Crystal record: GeInF5 (C2/c)

This crystal was derived from SnBiF5 (C2/c) by replacing Sn by Ge, then replacing Bi by In.

How was it computed?
r2SCAN: meta-GGA DFT (our DFT code), gave the structure
HSE06: hybrid DFT (VASP), at the r2SCAN geometry
PBEsol: plane-wave DFT (our DFT code), relaxed for itself

Computing times, on virtual CPUs of a shared AMD EPYC server
Method | k-points | One run
r2SCAN (our DFT code) | 5×5×3 | 60 s on 1 CPU
PBEsol (our DFT code) | 5×5×3 | 47 s on 1 CPU
r2SCAN+D3(BJ) (VASP) | 5×5×3 | not given
HSE06 (VASP) | 3×3×2 | not given
sX-LDA (VASP) | 3×3×2 | not given
HSE06+BSE (VASP) | 4×4×3 | not given
One run is the wall time to compute the 14-atom cell from scratch, at fixed geometry with those k-points, plus any analysis of its bands, orbitals and charges, which differs between methods. The time of a method with +BSE in its name includes its semilocal bands and screening, but not the run whose gap it borrows.

Where are the atoms?
The crystal is monoclinic (C2/c). Its primitive cell in POSCAR format:
GeInF5
1.0
4.0069 -3.6234 0.19
4.0069 3.6234 0.19
-2.5901 0 7.3968
F Ge In
10 2 2
Direct
0.0961 0.9039 0.25
0.9039 0.0961 0.75
0.8062 0.3381 0.1185
0.1938 0.6619 0.8815
0.6619 0.1938 0.3815
0.3381 0.8062 0.6185
0.1863 0.3257 0.5552
0.8137 0.6743 0.4448
0.6743 0.8137 0.9448
0.3257 0.1863 0.0552
0.5424 0.4576 0.25
0.4576 0.5424 0.75
0 0 0
0 0 0.5

What does the calculation predict?
Method | Band gap (eV) | Formation energy (eV/atom) | Volume per atom (Å³) | Mean static permittivity
r2SCAN | 3.87 | −2.501 | 15.60 | 10.8
HSE06 | 4.71 | n/a | n/a | n/a
PBEsol | 3.09 | −2.292 | 16.23 | 9.9

In r2SCAN the gap is indirect; the valence edge is mainly F p and Ge s. r2SCAN+rVV10+SOC in our DFT code has no result, as it relaxes the parent to another structure. The machine-learned potential SevenNet-l3i5+D3(BJ) has no result, as it relaxes the parent to another structure. Excitons were added by the Bethe-Salpeter equation (HSE06+BSE, in VASP), on r2SCAN bands moved rigidly to the gap of HSE06. In tests, such excitons' binding energies lay 10 to 90% above those of published calculations. The ions are held still. In a polar crystal their screening weakens the real binding, at times severalfold if it is well under 1 eV. The equation's k-mesh and limited bands can put its refractive index 5% off, or 10% near the absorption edge. HSE06's gap is often 1 to 3 eV too narrow in a wide-gap crystal, and about 1 eV in a thin film, which puts the excitons too low by as much, and an index up to 15% too high. In HSE06+BSE, the lowest direct exciton's binding energy is 1.15 eV and the mean refractive index at 589 nm is 1.78. The binding energy counts from the smallest direct gap, and that exciton is dark or weak.

What is known of its stability?
At 0 K, r2SCAN finds no imaginary vibration at the zone centre.